Magnetic moments of BeNd3CrS7 (P63)

The starting structure is Materials Project mp-1190700.

VASP relaxed the atoms and the lattice in PBE, with PBE PAW potentials (Be, S, Cr_pv, Nd_3), a 520 eV cutoff, Gaussian smearing of 0.05 eV and 3×3×4 k-points along the computed cell's own vectors. The spins are collinear and spin–orbit coupling is left out, so no moment has an orbital part. An atom's moment is the part within a sphere round it, so the atoms' moments needn't add up to the cell's. In a test, such moments on V to Ni lay typically 0.2 to 0.4 μB from measured ordered moments. In a test, a search of spin orders like the one below ended with antiparallel spins for three in four known antiferromagnets, and with parallel ones for seven in eight ferromagnets.

Computing times, on virtual CPUs of a shared Intel Xeon server
Method | k-points | Work | Runs | Total CPU time
PBE (VASP) | 3×3×4 | 1 cell of 24 atoms, relaxed | 5 | 1.9 h
A total includes any relaxation, mostly from another method's geometry, and further runs for band edges, spin states, other properties or references, whose cells and meshes can differ.

The 4f electrons of Nd are frozen in the core, as in Nd³⁺, so no computed moment includes theirs. By Hund's rules the free ion has 3.27 μB, from spin and orbit together, and a crystal's field can lower that. The PBE formation energy is against the pure elements, each relaxed by the same method. It includes the fitted corrections of Wang et al. (2021) that the Materials Project uses: −0.503 eV for each S. In a test on known compounds, such values lay typically 0.05 eV per atom from measured enthalpies, and over 0.18 in one case of ten. It doesn't show whether the crystal is stable against other compounds.

The crystal is hexagonal (P63). Its 24-atom cell in POSCAR format:
BeNd3CrS7
1.0
9.889 0 0
-4.9445 8.5641 0
0 0 6.0724
Be S Cr Nd
2 14 2 6
Direct
0.3333 0.6667 0.3584
0.6667 0.3333 0.8584
0.1319 0.2193 0.1943
0.7807 0.9125 0.1943
0.0875 0.8681 0.1943
0.8681 0.7807 0.6943
0.2193 0.0875 0.6943
0.9125 0.1319 0.6943
0.1052 0.5232 0.4849
0.4768 0.5819 0.4849
0.4181 0.8948 0.4849
0.8948 0.4768 0.9849
0.5232 0.4181 0.9849
0.5819 0.1052 0.9849
0.3333 0.6667 0.0111
0.6667 0.3333 0.5111
0 0 0.9496
0 0 0.4496
0.2397 0.3923 0.7705
0.6077 0.8474 0.7705
0.1526 0.7603 0.7705
0.7603 0.6077 0.2705
0.3923 0.1526 0.2705
0.8474 0.2397 0.2705

Spin moments in μB, without the 4f electrons of Nd, in the same order of atoms:
PBE: 0.00 0.00 −0.01 −0.01 −0.01 0.01 0.01 0.01 0.00 0.00 0.00 0.00 0.00 0.00 0.00 0.00 2.66 −2.66 0.00 0.00 0.00 0.00 0.00 0.00

Property | Method and value
Net spin moment of the 24-atom cell, without the 4f electrons of Nd | PBE gives 0.00 μB
Formation energy | PBE gives −1.887 eV/atom
Volume | PBE gives 21.43 Å³ per atom

In PBE the state given has antiparallel spins that cancel, and a gap at the computed k-points. Its spins started with sizes of 4 μB on Cr. The crystal was first relaxed from a start with parallel spins, and one other pattern of signs was then tried at that geometry. That lay 91 meV per atom of Cr below the first state, so it was relaxed in its turn and is the one given. The first had parallel spins, with a net moment of 6.00 μB for this cell. An order that wasn't tried may lie lower. The relaxation kept the symmetry of the atoms and their starting spins. Any distortions of under 0.02 Å were then averaged out.